Relaxed structures: Zr3O

In Zr3O, every Zr atom was replaced by Ti, Sn or Hf. Each began in the structure of Zr3O, and the atoms and the lattice relaxed within its symmetry.

Zr3O (R32), relaxed in PBEsol (VASP):
{"group": "R32", "cell": {"a": 5.59, "c": 30.929}, "sites": [["O", "6c", 0, 0, 0.2085], ["O", "6c", 0, 0, 0.3748], ["Zr", "9d", 0, 0.3397, 0], ["Zr", "9e", 0, 0.3416, 0.5], ["Zr", "18f", 0.0012, 0.6601, 0.0836]]}

Zr3O (R32), relaxed in r2SCAN (VASP):
{"group": "R32", "cell": {"a": 5.655, "c": 31.168}, "sites": [["O", "6c", 0, 0, 0.2085], ["O", "6c", 0, 0, 0.3748], ["Zr", "9d", 0, 0.3401, 0], ["Zr", "9e", 0, 0.3424, 0.5], ["Zr", "18f", 0.001, 0.6594, 0.0836]]}

Ti3O (R32), relaxed in PBEsol (VASP):
{"group": "R32", "cell": {"a": 5.082, "c": 28.437}, "sites": [["O", "6c", 0, 0, 0.2085], ["O", "6c", 0, 0, 0.3748], ["Ti", "9d", 0, 0.3389, 0], ["Ti", "9e", 0, 0.3418, 0.5], ["Ti", "18f", 0.0014, 0.6607, 0.0835]]}

Sn3O (R32), unstable to distortion according to a learned potential, relaxed in PBEsol (VASP):
{"group": "R32", "cell": {"a": 6.23, "c": 31.39}, "sites": [["O", "6c", 0, 0, 0.2251], ["O", "6c", 0, 0, 0.329], ["Sn", "9d", 0, 0.3102, 0], ["Sn", "9e", 0, 0.3025, 0.5], ["Sn", "18f", 0.0011, 0.6813, 0.0877]]}

Hf3O (R32), relaxed in PBEsol (VASP) (doubtful):
{"group": "R32", "cell": {"a": 5.51, "c": 30.388}, "sites": [["Hf", "9d", 0, 0.3366, 0], ["Hf", "9e", 0, 0.3379, 0.5], ["Hf", "18f", 0.001, 0.6633, 0.0836], ["O", "6c", 0, 0, 0.2084], ["O", "6c", 0, 0, 0.3749]]}

Hf3O (R32), relaxed in r2SCAN (VASP):
{"group": "R32", "cell": {"a": 5.555, "c": 30.496}, "sites": [["Hf", "9d", 0, 0.337, 0], ["Hf", "9e", 0, 0.3386, 0.5], ["Hf", "18f", 0.0009, 0.6628, 0.0835], ["O", "6c", 0, 0, 0.2084], ["O", "6c", 0, 0, 0.3749]]}

Ti3O (R32), held on the lattice of Zr3O, relaxed in PBEsol (VASP):
{"group": "R32", "cell": {"a": 5.59, "c": 30.929}, "sites": [["O", "6c", 0, 0, 0.2083], ["O", "6c", 0, 0, 0.3751], ["Ti", "9d", 0, 0.3686, 0], ["Ti", "9e", 0, 0.3666, 0.5], ["Ti", "18f", 0.0015, 0.6352, 0.0841]]}
